Relaxed structures: Pt2Cu

Films of Pt2Cu with (0001) faces were cut to different thicknesses. Each has the bulk's composition, and bare surfaces. The in-plane lattice was held at the bulk's, and all atoms relaxed.

Pt2Cu (P63/mmc), relaxed in r2SCAN (our DFT code):
{"group": "P6_3/mmc", "cell": {"a": 2.718, "c": 13.324}, "sites": [["Cu", "2b", 0, 0, 0.25], ["Pt", "4f", "1/3", "2/3", 0.0909]]}

Pt2Cu (P63/mmc), relaxed in PBEsol (GPAW):
{"group": "P6_3/mmc", "cell": {"a": 2.71, "c": 13.231}, "sites": [["Cu", "2b", 0, 0, 0.25], ["Pt", "4f", "1/3", "2/3", 0.0899]]}

Pt2Cu (P63/mmc), relaxed in r2SCAN+D3(BJ)-ATM (our DFT code):
{"group": "P6_3/mmc", "cell": {"a": 2.715, "c": 13.291}, "sites": [["Cu", "2b", 0, 0, 0.25], ["Pt", "4f", "1/3", "2/3", 0.091]]}

The (0001) surface of Pt2Cu (P63/mmc), 6.6 Å film, relaxed in r2SCAN (our DFT code):
3
Lattice="2.7183 0 0 -1.3591 2.3541 0 0 0 17.2103" pbc="T T F"
Pt 1.359 0.785 6.496
Cu 0 0 8.605
Pt 1.359 0.785 10.715

The (0001) surface of Pt2Cu (P63/mmc), 6.6 Å film, relaxed in PBEsol (GPAW):
3
Lattice="2.7095 0 0 -1.3548 2.3465 0 0 0 17.2103" pbc="T T F"
Pt 1.355 0.782 6.498
Cu 0 0 8.605
Pt 1.355 0.782 10.712

The (0001) surface of Pt2Cu (P63/mmc), 6.6 Å film, relaxed in r2SCAN+D3(BJ)-ATM (our DFT code):
3
Lattice="2.7145 0 0 -1.3573 2.3508 0 0 0 17.2103" pbc="T T F"
Pt 1.357 0.784 6.501
Cu 0 0 8.605
Pt 1.357 0.784 10.71

The (0001) surface of Pt2Cu (P63/mmc), 13.2 Å film, relaxed in r2SCAN (our DFT code):
6
Lattice="2.7183 0 0 -1.3591 2.3541 0 0 0 23.7907" pbc="T T F"
Pt 1.359 0.785 6.462
Cu 0 0 8.568
Pt 1.359 0.785 10.691
Pt 0 1.569 13.1
Cu 0 0 15.222
Pt 0 1.569 17.329

The (0001) surface of Pt2Cu (P63/mmc), 13.2 Å film, relaxed in PBEsol (GPAW):
6
Lattice="2.7095 0 0 -1.3548 2.3465 0 0 0 23.7907" pbc="T T F"
Pt 1.355 0.782 6.485
Cu 0 0 8.59
Pt 1.355 0.782 10.712
Pt 0 1.564 13.079
Cu 0 0 15.201
Pt 0 1.564 17.306

The (0001) surface of Pt2Cu (P63/mmc), 13.2 Å film, relaxed in r2SCAN+D3(BJ)-ATM (our DFT code):
6
Lattice="2.7145 0 0 -1.3573 2.3508 0 0 0 23.7907" pbc="T T F"
Pt 1.357 0.784 6.474
Cu 0 0 8.576
Pt 1.357 0.784 10.693
Pt 0 1.567 13.098
Cu 0 0 15.214
Pt 0 1.567 17.317

The (0001) surface of Pt2Cu (P63/mmc), 19.7 Å film, relaxed in r2SCAN (our DFT code):
9
Lattice="2.7183 0 0 -1.3591 2.3541 0 0 0 30.3712" pbc="T T F"
Pt 1.359 0.785 6.422
Cu 0 0 8.53
Pt 1.359 0.785 10.65
Pt 0 1.569 13.068
Cu 0 0 15.186
Pt 0 1.569 17.304
Pt 1.359 0.785 19.721
Cu 0 0 21.842
Pt 1.359 0.785 23.949

The (0001) surface of Pt2Cu (P63/mmc), 19.7 Å film, relaxed in PBEsol (GPAW):
9
Lattice="2.7095 0 0 -1.3548 2.3465 0 0 0 30.3712" pbc="T T F"
Pt 1.355 0.782 6.466
Cu 0 0 8.572
Pt 1.355 0.782 10.692
Pt 0 1.564 13.067
Cu 0 0 15.186
Pt 0 1.564 17.304
Pt 1.355 0.782 19.679
Cu 0 0 21.8
Pt 1.355 0.782 23.905

The (0001) surface of Pt2Cu (P63/mmc), 19.7 Å film, relaxed in r2SCAN+D3(BJ)-ATM (our DFT code):
9
Lattice="2.7145 0 0 -1.3573 2.3508 0 0 0 30.3712" pbc="T T F"
Pt 1.357 0.784 6.443
Cu 0 0 8.546
Pt 1.357 0.784 10.661
Pt 0 1.567 13.073
Cu 0 0 15.186
Pt 0 1.567 17.298
Pt 1.357 0.784 19.71
Cu 0 0 21.825
Pt 1.357 0.784 23.928
